Relaxed structures: Pb2AlTaO6

Biaxial strain was applied to Pb2AlTaO6 in the (001) plane. Positive strain is tensile. The atoms and the rest of the lattice relaxed, so that the only stress is the imposed one.

Pb2AlTaO6 (Fm-3m), relaxed in OFR2 (VASP):
{"group": "Fm-3m", "cell": {"a": 7.833}, "sites": [["Al", "4a", 0, 0, 0], ["O", "24e", 0, 0, 0.2456], ["Pb", "8c", 0.25, 0.25, 0.25], ["Ta", "4b", 0, 0, 0.5]]}

Pb2AlTaO6 (Fm-3m), -1% biaxial strain in the (001) plane, relaxed in HSE06 (VASP):
{"group": "I4/mmm", "cell": {"a": 5.487, "c": 7.917}, "sites": [["Al", "2a", 0, 0, 0], ["O", "4e", 0, 0, 0.2478], ["O", "8h", 0.2453, 0.2453, 0], ["Pb", "4d", 0, 0.5, 0.25], ["Ta", "2b", 0, 0, 0.5]]}

Pb2AlTaO6 (Fm-3m), -1% biaxial strain in the (001) plane, relaxed in PBEsol (VASP):
{"group": "I4/mmm", "cell": {"a": 5.481, "c": 7.904}, "sites": [["Al", "2a", 0, 0, 0], ["O", "4e", 0, 0, 0.2468], ["O", "8h", 0.2447, 0.2447, 0], ["Pb", "4d", 0, 0.5, 0.25], ["Ta", "2b", 0, 0, 0.5]]}

Pb2AlTaO6 (Fm-3m), -1% biaxial strain in the (001) plane, relaxed in r2SCAN (VASP):
{"group": "I4/mmm", "cell": {"a": 5.495, "c": 7.926}, "sites": [["Al", "2a", 0, 0, 0], ["O", "4e", 0, 0, 0.247], ["O", "8h", 0.2447, 0.2447, 0], ["Pb", "4d", 0, 0.5, 0.25], ["Ta", "2b", 0, 0, 0.5]]}

Pb2AlTaO6 (Fm-3m), -1% biaxial strain in the (001) plane, relaxed in LDA (GPAW):
{"group": "I4/mmm", "cell": {"a": 5.43, "c": 7.827}, "sites": [["Al", "2a", 0, 0, 0], ["O", "4e", 0, 0, 0.2469], ["O", "8h", 0.245, 0.245, 0], ["Pb", "4d", 0, 0.5, 0.25], ["Ta", "2b", 0, 0, 0.5]]}

Pb2AlTaO6 (Fm-3m), -1% biaxial strain in the (001) plane, relaxed in OFR2 (VASP):
{"group": "I4/mmm", "cell": {"a": 5.483, "c": 7.907}, "sites": [["Al", "2a", 0, 0, 0], ["O", "4e", 0, 0, 0.2467], ["O", "8h", 0.2446, 0.2446, 0], ["Pb", "4d", 0, 0.5, 0.25], ["Ta", "2b", 0, 0, 0.5]]}

Pb2AlTaO6 (Fm-3m), -1% biaxial strain in the (001) plane, relaxed in WC (SIESTA):
{"group": "I4/mmm", "cell": {"a": 5.494, "c": 7.922}, "sites": [["Al", "2a", 0, 0, 0], ["O", "4e", 0, 0, 0.2475], ["O", "8h", 0.2454, 0.2454, 0], ["Pb", "4d", 0, 0.5, 0.25], ["Ta", "2b", 0, 0, 0.5]]}

Pb2AlTaO6 (Fm-3m), -2% biaxial strain in the (001) plane, relaxed in HSE06 (VASP):
{"group": "I4/mmm", "cell": {"a": 5.431, "c": 8.004}, "sites": [["Al", "2a", 0, 0, 0], ["O", "4e", 0, 0, 0.2493], ["O", "8h", 0.2443, 0.2443, 0], ["Pb", "4d", 0, 0.5, 0.25], ["Ta", "2b", 0, 0, 0.5]]}

Pb2AlTaO6 (Fm-3m), -2% biaxial strain in the (001) plane, relaxed in PBEsol (VASP):
{"group": "I4/mmm", "cell": {"a": 5.426, "c": 7.984}, "sites": [["Al", "2a", 0, 0, 0], ["O", "4e", 0, 0, 0.2481], ["O", "8h", 0.2438, 0.2438, 0], ["Pb", "4d", 0, 0.5, 0.25], ["Ta", "2b", 0, 0, 0.5]]}

Pb2AlTaO6 (Fm-3m), -2% biaxial strain in the (001) plane, relaxed in r2SCAN (VASP):
{"group": "I4/mmm", "cell": {"a": 5.44, "c": 8.01}, "sites": [["Al", "2a", 0, 0, 0], ["O", "4e", 0, 0, 0.2484], ["O", "8h", 0.2438, 0.2438, 0], ["Pb", "4d", 0, 0.5, 0.25], ["Ta", "2b", 0, 0, 0.5]]}

Pb2AlTaO6 (Fm-3m), -2% biaxial strain in the (001) plane, relaxed in LDA (GPAW):
{"group": "I4/mmm", "cell": {"a": 5.375, "c": 7.904}, "sites": [["Al", "2a", 0, 0, 0], ["O", "4e", 0, 0, 0.248], ["O", "8h", 0.2441, 0.2441, 0], ["Pb", "4d", 0, 0.5, 0.25], ["Ta", "2b", 0, 0, 0.5]]}

Pb2AlTaO6 (Fm-3m), -2% biaxial strain in the (001) plane, relaxed in OFR2 (VASP):
{"group": "I4/mmm", "cell": {"a": 5.428, "c": 7.988}, "sites": [["Al", "2a", 0, 0, 0], ["O", "4e", 0, 0, 0.248], ["O", "8h", 0.2437, 0.2437, 0], ["Pb", "4d", 0, 0.5, 0.25], ["Ta", "2b", 0, 0, 0.5]]}

Pb2AlTaO6 (Fm-3m), -2% biaxial strain in the (001) plane, relaxed in WC (SIESTA):
{"group": "I4/mmm", "cell": {"a": 5.438, "c": 7.999}, "sites": [["Al", "2a", 0, 0, 0], ["O", "4e", 0, 0, 0.2486], ["O", "8h", 0.2445, 0.2445, 0], ["Pb", "4d", 0, 0.5, 0.25], ["Ta", "2b", 0, 0, 0.5]]}

Pb2AlTaO6 (Fm-3m), -3% biaxial strain in the (001) plane, relaxed in HSE06 (VASP):
{"group": "I4/mmm", "cell": {"a": 5.376, "c": 8.099}, "sites": [["Al", "2a", 0, 0, 0], ["O", "4e", 0, 0, 0.2511], ["O", "8h", 0.2433, 0.2433, 0], ["Pb", "4d", 0, 0.5, 0.25], ["Ta", "2b", 0, 0, 0.5]]}

Pb2AlTaO6 (Fm-3m), -3% biaxial strain in the (001) plane, relaxed in PBEsol (VASP):
{"group": "I4/mmm", "cell": {"a": 5.371, "c": 8.071}, "sites": [["Al", "2a", 0, 0, 0], ["O", "4e", 0, 0, 0.2495], ["O", "8h", 0.2429, 0.2429, 0], ["Pb", "4d", 0, 0.5, 0.25], ["Ta", "2b", 0, 0, 0.5]]}

Pb2AlTaO6 (Fm-3m), -3% biaxial strain in the (001) plane, relaxed in r2SCAN (VASP):
{"group": "I4/mmm", "cell": {"a": 5.384, "c": 8.101}, "sites": [["Al", "2a", 0, 0, 0], ["O", "4e", 0, 0, 0.2499], ["O", "8h", 0.2429, 0.2429, 0], ["Pb", "4d", 0, 0.5, 0.25], ["Ta", "2b", 0, 0, 0.5]]}

Pb2AlTaO6 (Fm-3m), -3% biaxial strain in the (001) plane, relaxed in LDA (GPAW):
{"group": "I4/mmm", "cell": {"a": 5.321, "c": 7.986}, "sites": [["Al", "2a", 0, 0, 0], ["O", "4e", 0, 0, 0.2493], ["O", "8h", 0.2433, 0.2433, 0], ["Pb", "4d", 0, 0.5, 0.25], ["Ta", "2b", 0, 0, 0.5]]}

Pb2AlTaO6 (Fm-3m), -3% biaxial strain in the (001) plane, relaxed in OFR2 (VASP):
{"group": "I4/mmm", "cell": {"a": 5.372, "c": 8.076}, "sites": [["Al", "2a", 0, 0, 0], ["O", "4e", 0, 0, 0.2494], ["O", "8h", 0.2429, 0.2429, 0], ["Pb", "4d", 0, 0.5, 0.25], ["Ta", "2b", 0, 0, 0.5]]}

Pb2AlTaO6 (Fm-3m), -3% biaxial strain in the (001) plane, relaxed in WC (SIESTA):
{"group": "I4/mmm", "cell": {"a": 5.383, "c": 8.084}, "sites": [["Al", "2a", 0, 0, 0], ["O", "4e", 0, 0, 0.2499], ["O", "8h", 0.2437, 0.2437, 0], ["Pb", "4d", 0, 0.5, 0.25], ["Ta", "2b", 0, 0, 0.5]]}

Pb2AlTaO6 (Fm-3m), -3% biaxial strain in the (001) plane, other dimensions held, relaxed in HSE06 (VASP):
{"group": "I4/mmm", "cell": {"a": 5.376, "c": 7.838}, "sites": [["Al", "2a", 0, 0, 0], ["O", "4e", 0, 0, 0.247], ["O", "8h", 0.2438, 0.2438, 0], ["Pb", "4d", 0, 0.5, 0.25], ["Ta", "2b", 0, 0, 0.5]]}

Pb2AlTaO6 (Fm-3m), -3% biaxial strain in the (001) plane, other dimensions held, relaxed in PBEsol (VASP):
{"group": "I4/mmm", "cell": {"a": 5.371, "c": 7.83}, "sites": [["Al", "2a", 0, 0, 0], ["O", "4e", 0, 0, 0.2461], ["O", "8h", 0.2432, 0.2432, 0], ["Pb", "4d", 0, 0.5, 0.25], ["Ta", "2b", 0, 0, 0.5]]}

Pb2AlTaO6 (Fm-3m), -3% biaxial strain in the (001) plane, other dimensions held, relaxed in r2SCAN (VASP):
{"group": "I4/mmm", "cell": {"a": 5.384, "c": 7.85}, "sites": [["Al", "2a", 0, 0, 0], ["O", "4e", 0, 0, 0.2462], ["O", "8h", 0.2433, 0.2433, 0], ["Pb", "4d", 0, 0.5, 0.25], ["Ta", "2b", 0, 0, 0.5]]}

Pb2AlTaO6 (Fm-3m), -3% biaxial strain in the (001) plane, other dimensions held, relaxed in LDA (GPAW):
{"group": "I4/mmm", "cell": {"a": 5.321, "c": 7.757}, "sites": [["Al", "2a", 0, 0, 0], ["O", "4e", 0, 0, 0.2462], ["O", "8h", 0.2436, 0.2436, 0], ["Pb", "4d", 0, 0.5, 0.25], ["Ta", "2b", 0, 0, 0.5]]}

Pb2AlTaO6 (Fm-3m), -3% biaxial strain in the (001) plane, other dimensions held, relaxed in OFR2 (VASP):
{"group": "I4/mmm", "cell": {"a": 5.372, "c": 7.833}, "sites": [["Al", "2a", 0, 0, 0], ["O", "4e", 0, 0, 0.246], ["O", "8h", 0.2431, 0.2431, 0], ["Pb", "4d", 0, 0.5, 0.25], ["Ta", "2b", 0, 0, 0.5]]}

Pb2AlTaO6 (Fm-3m), -3% biaxial strain in the (001) plane, other dimensions held, relaxed in WC (SIESTA):
{"group": "I4/mmm", "cell": {"a": 5.383, "c": 7.848}, "sites": [["Al", "2a", 0, 0, 0], ["O", "4e", 0, 0, 0.2467], ["O", "8h", 0.2439, 0.2439, 0], ["Pb", "4d", 0, 0.5, 0.25], ["Ta", "2b", 0, 0, 0.5]]}
